Crystal record: SnGeN2 (P63/mmc)

SnGeN2 was built from CoCN2 (P63/mmc) by replacing C by Ge, then replacing Co by Fe, then replacing Fe by Sn.

r2SCAN: meta-GGA DFT (our DFT code), gave the structure
HSE06: hybrid DFT (our DFT code), relaxed for itself
PBEsol: plane-wave DFT (our DFT code), relaxed for itself

Computing times, on virtual CPUs of a shared AMD EPYC server
Method | k-points | One run
r2SCAN (our DFT code) | 15×15×3 | 30 s on 1 CPU
r2SCAN (VASP) | 15×15×3 | not given
PBEsol (our DFT code) | 15×15×3 | 21 s on 1 CPU
OFR2 (VASP) | 15×15×3 | not given
SCAN (VASP) | 15×15×3 | not given
HSE06 (our DFT code) | 14×14×3 | 22 s on 8 CPUs
One run is the wall time to compute the 8-atom cell from scratch, at fixed geometry with those k-points, plus any analysis of its bands, orbitals and charges, which differs between methods.

A machine-learned potential finds that this structure, once disturbed, distorts and gains at least 153 meV per atom. HSE06 tends to make a metal's bands too wide and its moments too large, so a GGA is often nearer to measurement. The density of states is a broadened average over interpolated bands, and can be 20% or more from the value at the Fermi level itself.

The crystal is hexagonal (P63/mmc). Its primitive cell in JSON:
{"lattice_angstrom": [[3.2282, 0.0, 0.0], [-1.6141, 2.7957, 0.0], [0.0, 0.0, 11.9996]], "species": ["Ge", "Ge", "N", "N", "N", "N", "Sn", "Sn"], "fractional": [[0.3333, 0.6667, 0.25], [0.6667, 0.3333, 0.75], [0.3333, 0.6667, 0.0922], [0.6667, 0.3333, 0.9078], [0.6667, 0.3333, 0.5922], [0.3333, 0.6667, 0.4078], [0.0, 0.0, 0.0], [0.0, 0.0, 0.5]]}

Method | Formation energy (eV/atom) | Volume per atom (Å³) | Density of states at E_F (states/eV per atom) | Highest phonon at Γ (cm⁻¹)
r2SCAN | 0.390 | 13.54 | 0.06 | 749
HSE06 | 0.532 | 13.36 | 0.04 | 784
PBEsol | 0.330 | 13.58 | 0.09 | 721

It has no band gap in r2SCAN. It has none in HSE06 either. Local-orbital LDA in the program CP2K disagrees on the formation energy, giving 0.140 eV/atom.

At 0 K, r2SCAN finds it unstable, with imaginary vibration at the zone centre (down to 72i cm⁻¹). In r2SCAN it is unstable against its elements.